Relaxed structures: Cs2ZnF5

One point defect at a time was put into Cs2ZnF5: Cs vacancy; H interstitial. The perfect cell has 32 atoms. Its lattice was held, and the atoms relaxed.

Cs2ZnF5 (P4/mmm), relaxed in r2SCAN+SOC:
{"group": "P4/mmm", "cell": {"a": 6.427, "c": 4.134}, "sites": [["Cs", "2e", 0, 0.5, 0.5], ["F", "1b", 0, 0, 0.5], ["F", "4j", 0.2084, 0.2084, 0], ["Zn", "1a", 0, 0, 0]]}

A neutral Cs vacancy in Cs2ZnF5 (P4/mmm), 32-atom cell, relaxed in r2SCAN:
{"group": "Fmmm", "cell": {"a": 12.853, "b": 12.853, "c": 16.539}, "sites": [["Cs", "4b", 0, 0, 0.5], ["Cs", "8e", 0.25, 0.25, 0], ["Cs", "8f", 0.25, 0.25, 0.25], ["Cs", "8i", 0, 0, 0.2365], ["F", "8d", 0.25, 0, 0.25], ["F", "8g", 0.2362, 0, 0.5], ["F", "32p", 0.1414, 0.1029, 0.3723], ["F", "32p", 0.155, 0.1041, 0.1249], ["Zn", "16n", 0.2447, 0, 0.3756]]}

A neutral Cs vacancy in Cs2ZnF5 (P4/mmm), 32-atom cell, relaxed in PBEsol:
{"group": "Fmmm", "cell": {"a": 12.775, "b": 12.775, "c": 16.455}, "sites": [["Cs", "4b", 0, 0, 0.5], ["Cs", "8e", 0.25, 0.25, 0], ["Cs", "8f", 0.25, 0.25, 0.25], ["Cs", "8i", 0, 0, 0.2353], ["F", "8d", 0.25, 0, 0.25], ["F", "8g", 0.2359, 0, 0.5], ["F", "32p", 0.14, 0.1041, 0.3723], ["F", "32p", 0.1544, 0.1055, 0.1253], ["Zn", "16n", 0.2443, 0, 0.3755]]}

A neutral Cs vacancy in Cs2ZnF5 (P4/mmm), 32-atom cell, relaxed in r2SCAN+SOC:
{"group": "Fmmm", "cell": {"a": 12.853, "b": 12.853, "c": 16.537}, "sites": [["Cs", "4b", 0, 0, 0.5], ["Cs", "8e", 0.25, 0.25, 0], ["Cs", "8f", 0.25, 0.25, 0.25], ["Cs", "8i", 0, 0, 0.2365], ["F", "8d", 0.25, 0, 0.25], ["F", "8g", 0.2362, 0, 0.5], ["F", "32p", 0.1414, 0.1029, 0.3723], ["F", "32p", 0.155, 0.1041, 0.125], ["Zn", "16n", 0.2447, 0, 0.3756]]}

A neutral H interstitial in Cs2ZnF5 (P4/mmm), 32-atom cell, relaxed in r2SCAN:
33
Lattice="-6.4267 6.4267 0 -6.4267 -6.4267 0 6.4267 0 8.2694" pbc="T T T"
F -7.58 -5.019 0.047
F -4.867 -1.467 0.047
F -11.433 -1.322 0.047
F -7.757 -1.281 0.047
F -1.309 -1.312 0.047
Zn -6.273 -0.143 0.047
Zn -12.737 0.026 0.047
F -5.225 1.407 0.047
F -11.217 1.471 0.047
H -9.925 1.841 0.047
F -8.931 2.004 0.047
F -6.487 0.064 2.004
Cs -6.29 -3.206 2.121
Cs -3.134 0.048 2.051
F 0.142 0.059 2.092
Cs -6.524 3.257 2.093
Cs -9.607 -0.181 2.227
F -5.051 -1.307 4.1
F -5.042 1.37 4.098
F -7.703 -1.312 4.212
F -1.276 -1.312 4.152
Zn -6.377 0.038 4.169
Zn 0.049 0.038 4.195
F -7.726 1.36 4.185
F -1.299 1.36 4.179
F 1.376 -1.307 4.264
F 1.385 1.37 4.266
Cs -3.18 -0.181 6.138
Cs 0.137 -3.206 6.243
Cs 3.292 0.048 6.313
F -6.284 0.059 6.272
Cs -0.098 3.257 6.271
F -0.06 0.064 6.36

A neutral H interstitial in Cs2ZnF5 (P4/mmm), 32-atom cell, relaxed in PBEsol:
33
Lattice="-6.3874 6.3874 0 -6.3874 -6.3874 0 6.3874 0 8.2274" pbc="T T T"
F -7.539 -4.972 0.047
F -4.828 -1.456 0.047
F -11.344 -1.317 0.047
F -7.718 -1.296 0.047
F -1.322 -1.32 0.047
Zn -6.247 -0.14 0.047
Zn -12.661 0.023 0.047
F -5.199 1.414 0.047
F -11.123 1.507 0.047
H -9.861 1.798 0.047
F -8.828 1.925 0.047
F -6.466 0.07 2.002
Cs -3.118 0.051 2.036
Cs -6.243 -3.183 2.112
F 0.152 0.065 2.076
Cs -6.499 3.235 2.081
Cs -9.546 -0.185 2.222
F -5.007 -1.308 4.075
F -1.284 -1.314 4.12
Zn -6.34 0.042 4.147
F -4.999 1.378 4.073
F -1.307 1.369 4.144
F -7.671 -1.314 4.202
F 1.38 -1.308 4.246
Zn 0.047 0.042 4.175
F -7.694 1.369 4.177
F 1.388 1.378 4.248
Cs -3.159 -0.185 6.099
Cs 0.144 -3.183 6.21
F -6.235 0.065 6.245
Cs -0.112 3.235 6.241
F -0.078 0.07 6.319
Cs 3.269 0.051 6.285

A neutral H interstitial in Cs2ZnF5 (P4/mmm), 32-atom cell, relaxed in r2SCAN+SOC:
33
Lattice="-6.4265 6.4265 0 -6.4265 -6.4265 0 6.4265 0 8.2687" pbc="T T T"
F -7.585 -5.023 0.047
F -4.869 -1.473 0.047
F -11.428 -1.317 0.047
F -7.76 -1.276 0.047
F -1.304 -1.316 0.047
Zn -6.271 -0.144 0.047
Zn -12.737 0.026 0.047
F -5.22 1.404 0.047
F -11.224 1.475 0.047
H -9.93 1.852 0.047
F -8.937 2.017 0.047
F -6.484 0.063 2.003
Cs -6.297 -3.207 2.121
Cs -3.134 0.04 2.051
F 0.142 0.058 2.094
Cs -6.516 3.257 2.094
Cs -9.607 -0.174 2.226
F -5.05 -1.309 4.101
F -5.04 1.368 4.098
F -7.702 -1.313 4.21
F -1.276 -1.313 4.153
Zn -6.376 0.037 4.169
Zn 0.05 0.037 4.194
F -7.725 1.359 4.184
F -1.298 1.359 4.18
F 1.377 -1.309 4.263
F 1.386 1.368 4.265
Cs -3.18 -0.174 6.138
Cs 0.13 -3.207 6.242
Cs 3.293 0.04 6.312
F -6.285 0.058 6.27
Cs -0.089 3.257 6.27
F -0.058 0.063 6.36
